Computed properties of Ba2Hg3Ga (Pmm2)

Ba2Hg3Ga was modelled from Sr2Au3Ga (Pmm2) by replacing Sr by Ba, then replacing Au by Ag, then replacing Ag by Hg.

Method
PBEsol: plane-wave DFT, gave the structure
HSE06: hybrid DFT, relaxed for itself
PET-OMat-S: machine-learned potential, relaxed for itself

Computing times, on virtual CPUs of a shared AMD EPYC server
Method | k-points | One run
PBEsol | 8×8×4 | 85 s on 1 CPU
r2SCAN | 8×8×4 | 72 s on 1 CPU
HSE06 | 7×7×3 | 79 s on 4 CPUs
HISS | 7×7×3 | 97 s on 4 CPUs
PET-OMat-S | n/a | under 1 s on 1 CPU
One run is the wall time to compute the 6-atom cell from scratch, at fixed geometry with those k-points, plus any analysis of its bands, orbitals and charges, which differs between methods.

A machine-learned potential finds that this structure, once disturbed, distorts and gains at least 18 meV per atom. HSE06 tends to make a metal's bands too wide and its moments too large, so a GGA is often nearer to measurement. The density of states is a broadened average over interpolated bands, and can be 20% or more from the value at the Fermi level itself.

Structure
The crystal is orthorhombic (Pmm2). Its primitive cell in extended XYZ format, in Å:
6
Lattice="4.0737 0 0 0 4.9535 0 0 0 8.7637" pbc="T T T"
Ga 2.037 2.477 7.175
Ba 0 0 8.647
Ba 0 2.477 4.285
Hg 2.037 0 2.841
Hg 2.037 0 5.828
Hg 2.037 2.477 1.245

Stability
At 0 K, PBEsol finds no imaginary vibration at the zone centre, though PET-OMat-S finds it unstable, with imaginary vibration in a supercell of 24 atoms (down to 49i cm⁻¹).

Properties
Property | PBEsol | HSE06 | PET-OMat-S
Formation energy (eV/atom) | −0.530 | −0.522 | −0.464
Volume per atom (Å³) | 29.47 | 31.51 | 33.29
Bulk modulus (GPa) | 30 | 30 | 22
Density of states at E_F (states/eV per atom) | 0.57 | 0.45 | n/a
Shear modulus (GPa) | 12 | 14 | 8
Debye temperature from elasticity (K) | 125 | 138 | 106

It has no band gap in PBEsol. It has none in HSE06 or HISS either. With 11×10×6 k-points in place of 8×8×4, PBEsol gives a density of states at E_F of 0.62 states/eV per atom.